GdAl3B4O12 (R32)

The starting structure is Materials Project mp-15359.

VASP relaxed the atoms and the lattice in PBE+U, with PBE PAW potentials (B, O, Al, Gd), a 520 eV cutoff, Gaussian smearing of 0.05 eV, U = 6 eV on Gd f and 4×4×4 k-points along the computed cell's own vectors. The spins are collinear and spin–orbit coupling is left out, so no moment has an orbital part. An atom's moment is the part within a sphere round it, so the atoms' moments needn't add up to the cell's.

Computing times, on virtual CPUs of a shared Intel Xeon server
Method | k-points | Work | Runs | Total CPU time
PBE+U (VASP) | 4×4×4 | 1 cell of 20 atoms, relaxed | 2 | 9.9 min
A total includes any relaxation, mostly from another method's geometry, and further runs for band edges, spin states, other properties or references, whose cells and meshes can differ.

The PBE+U formation energy is against the pure elements, each relaxed by the same method. It includes the fitted corrections of Wang et al. (2021) that the Materials Project uses: −0.687 eV for each O. In a test on known compounds, such values lay typically 0.05 eV per atom from measured enthalpies, and over 0.18 in one case of ten. It doesn't show whether the crystal is stable against other compounds.

Property | Method and value
Net spin moment of the 20-atom cell | PBE+U gives 7.00 μB
Formation energy | PBE+U gives −3.241 eV/atom
Volume | PBE+U gives 9.33 Å³ per atom

In PBE+U the state given has parallel spins, and a gap at the computed k-points. Its spins started with sizes of 7 μB on Gd. The crystal was relaxed from a start with parallel spins. No other order was tried, so the true one is left open. The relaxation kept the symmetry of the atoms and their starting spins. Any distortions of under 0.02 Å were then averaged out.

The crystal is trigonal, R32 (No. 155, hexagonal axes), with a = 9.385 Å, c = 7.342 Å. These and the sites are of the conventional cell, and the computed one has 20 atoms.

Element | Site | Position | Spin moment in PBE+U (μB)
B | 9e | 0, 0.5572, 1/2 | 0.00
B | 3b | 0, 0, 1/2 | 0.00
O | 18f | 0.1850, 0.2178, 0.1899 | −0.01
O | 9e | 0, 0.1486, 1/2 | 0.00
O | 9e | 0, 0.4087, 1/2 | 0.00
Al | 9d | 0, 0.4446, 0 | 0.00
Gd | 3a | 0, 0, 0 | 6.84

The measured lattice constant a is 9.3014 Å (Kuroda et al., 1981), while PBE+U gives 9.385 Å. The measured lattice constant c is 7.2571 Å (Kuroda et al., 1981), while PBE+U gives 7.342 Å.